Relaxed structures: K5AuCl4

In K5AuCl4, every K atom was replaced by Na or Cs. Each began in the structure of K5AuCl4, and the atoms and the lattice relaxed within its symmetry.

K5AuCl4 (C2/m), relaxed in PBEsol (VASP):
{"group": "C2/m", "cell": {"a": 14.885, "b": 4.444, "c": 11.001, "beta": 119.73}, "sites": [["Au", "2c", 0, 0, 0.5], ["Cl", "4i", 0.0978, 0.5, 0.9001], ["Cl", "4i", 0.2022, 0, 0.2961], ["K", "2a", 0, 0, 0], ["K", "4i", 0.1068, 0.5, 0.3934], ["K", "4i", 0.2028, 0, 0.8087]]}

Na5AuCl4 (C2/m), relaxed in PBEsol (VASP):
{"group": "C2/m", "cell": {"a": 13.395, "b": 3.963, "c": 9.909, "beta": 119.76}, "sites": [["Au", "2c", 0, 0, 0.5], ["Cl", "4i", 0.0985, 0.5, 0.9012], ["Cl", "4i", 0.2017, 0, 0.2957], ["Na", "2a", 0, 0, 0], ["Na", "4i", 0.1079, 0.5, 0.3918], ["Na", "4i", 0.204, 0, 0.8107]]}

Na5AuCl4 (C2/m), relaxed in r2SCAN (VASP):
{"group": "C2/m", "cell": {"a": 13.371, "b": 3.959, "c": 9.901, "beta": 119.75}, "sites": [["Au", "2c", 0, 0, 0.5], ["Cl", "4i", 0.0985, 0.5, 0.9014], ["Cl", "4i", 0.2015, 0, 0.2956], ["Na", "2a", 0, 0, 0], ["Na", "4i", 0.1084, 0.5, 0.3926], ["Na", "4i", 0.2038, 0, 0.8107]]}

Cs5AuCl4 (C2/m), relaxed in PBEsol (VASP):
{"group": "C2/m", "cell": {"a": 16.316, "b": 4.897, "c": 12.051, "beta": 119.63}, "sites": [["Au", "2c", 0, 0, 0.5], ["Cl", "4i", 0.0984, 0.5, 0.8998], ["Cl", "4i", 0.2015, 0, 0.2976], ["Cs", "2a", 0, 0, 0], ["Cs", "4i", 0.1042, 0.5, 0.3962], ["Cs", "4i", 0.2014, 0, 0.8051]]}

Cs5AuCl4 (C2/m), relaxed in r2SCAN (VASP):
{"group": "C2/m", "cell": {"a": 16.571, "b": 4.979, "c": 12.239, "beta": 119.61}, "sites": [["Au", "2c", 0, 0, 0.5], ["Cl", "4i", 0.0978, 0.5, 0.8993], ["Cl", "4i", 0.2019, 0, 0.2969], ["Cs", "2a", 0, 0, 0], ["Cs", "4i", 0.105, 0.5, 0.3959], ["Cs", "4i", 0.2017, 0, 0.8063]]}
